Relaxed structures: BaSrNBr

A uniaxial stress strained BaSrNBr along [0001]. Positive strain is tensile. Indices refer to the conventional cell of the ordered crystal (R3m). The atoms and the rest of the lattice relaxed, so that the only stress is the imposed one.

BaSrNBr (R3m), -1.2% uniaxial strain along [0001], relaxed in PBEsol (VASP):
{"group": "R3m", "cell": {"a": 4.001, "c": 22.537}, "sites": [["Ba", "3a", 0, 0, 0.2272], ["Br", "3a", 0, 0, 0.0067], ["N", "3a", 0, 0, 0.4959], ["Sr", "3a", 0, 0, 0.7702]]}

BaSrNBr (R3m), +1.2% uniaxial strain along [0001], relaxed in PBEsol (VASP):
{"group": "R3m", "cell": {"a": 3.976, "c": 23.084}, "sites": [["Ba", "3a", 0, 0, 0.7734], ["Br", "3a", 0, 0, 0.993], ["N", "3a", 0, 0, 0.504], ["Sr", "3a", 0, 0, 0.2295]]}

BaSrNBr (R3m), +2.4% uniaxial strain along [0001], relaxed in PBEsol (VASP):
{"group": "R3m", "cell": {"a": 3.965, "c": 23.358}, "sites": [["Ba", "3a", 0, 0, 0.2262], ["Br", "3a", 0, 0, 0.0072], ["N", "3a", 0, 0, 0.496], ["Sr", "3a", 0, 0, 0.7707]]}

BaSrNBr (R3m), +2.4% uniaxial strain along [0001], other dimensions held, relaxed in PBEsol (VASP):
{"group": "R3m", "cell": {"a": 3.989, "c": 23.358}, "sites": [["Ba", "3a", 0, 0, 0.226], ["Br", "3a", 0, 0, 0.0072], ["N", "3a", 0, 0, 0.496], ["Sr", "3a", 0, 0, 0.7707]]}
